Relaxed structures: In3GaAsSb3

A uniaxial stress strained In3GaAsSb3 along [100]. Positive strain is tensile. Indices refer to the conventional cell of the ordered crystal (Cm). The atoms and the rest of the lattice relaxed, so that the only stress is the imposed one.

In3GaAsSb3 (Cm), -1.5% uniaxial strain along [100], relaxed in PBEsol (VASP):
{"group": "Cm", "cell": {"a": 14.52, "b": 4.474, "c": 7.78, "beta": 99.68}, "sites": [["As", "2a", 0.4301, 0.5, 0.3112], ["Ga", "2a", 0.2589, 0.5, 0.2515], ["In", "2a", 0.2457, 0, 0.7502], ["In", "2a", 0.4924, 0, 0.4799], ["In", "2a", 0.499, 0.5, 0.0175], ["Sb", "2a", 0.1881, 0.5, 0.5437], ["Sb", "2a", 0.1952, 0, 0.0832], ["Sb", "2a", 0.4406, 0, 0.8128]]}

In3GaAsSb3 (Cm), -0.75% uniaxial strain along [100], relaxed in PBEsol (VASP):
{"group": "Cm", "cell": {"a": 14.631, "b": 4.468, "c": 7.765, "beta": 99.85}, "sites": [["As", "2a", 0.4297, 0.5, 0.311], ["Ga", "2a", 0.2592, 0.5, 0.2517], ["In", "2a", 0.2462, 0, 0.7503], ["In", "2a", 0.4928, 0, 0.4803], ["In", "2a", 0.4994, 0.5, 0.0181], ["Sb", "2a", 0.1877, 0.5, 0.5431], ["Sb", "2a", 0.1948, 0, 0.0828], ["Sb", "2a", 0.4401, 0, 0.8127]]}

In3GaAsSb3 (Cm), +0.75% uniaxial strain along [100], relaxed in PBEsol (VASP):
{"group": "Cm", "cell": {"a": 14.852, "b": 4.459, "c": 7.734, "beta": 100.2}, "sites": [["As", "2a", 0.0708, 0, 0.6892], ["Ga", "2a", 0.2402, 0, 0.7482], ["In", "2a", 0.0065, 0.5, 0.5188], ["In", "2a", 0.253, 0.5, 0.2497], ["In", "2a", 0.4998, 0.5, 0.9809], ["Sb", "2a", 0.0608, 0.5, 0.1873], ["Sb", "2a", 0.3058, 0.5, 0.9178], ["Sb", "2a", 0.313, 0, 0.458]]}

In3GaAsSb3 (Cm), +1.5% uniaxial strain along [100], relaxed in PBEsol (VASP):
{"group": "Cm", "cell": {"a": 14.963, "b": 4.455, "c": 7.719, "beta": 100.39}, "sites": [["As", "2a", 0.0711, 0, 0.6893], ["Ga", "2a", 0.24, 0, 0.7481], ["In", "2a", 0.0062, 0.5, 0.5184], ["In", "2a", 0.2526, 0.5, 0.2497], ["In", "2a", 0.4995, 0.5, 0.9804], ["Sb", "2a", 0.0612, 0.5, 0.1873], ["Sb", "2a", 0.306, 0.5, 0.9182], ["Sb", "2a", 0.3133, 0, 0.4584]]}

In3GaAsSb3 (Cm), +1.5% uniaxial strain along [100], other dimensions held, relaxed in PBEsol (VASP):
{"group": "Cm", "cell": {"a": 14.963, "b": 4.463, "c": 7.753, "beta": 100.17}, "sites": [["As", "2a", 0.0711, 0, 0.6895], ["Ga", "2a", 0.2401, 0, 0.748], ["In", "2a", 0.0063, 0.5, 0.5186], ["In", "2a", 0.2526, 0.5, 0.2497], ["In", "2a", 0.4996, 0.5, 0.9808], ["Sb", "2a", 0.0611, 0.5, 0.1874], ["Sb", "2a", 0.3059, 0.5, 0.9182], ["Sb", "2a", 0.3132, 0, 0.458]]}
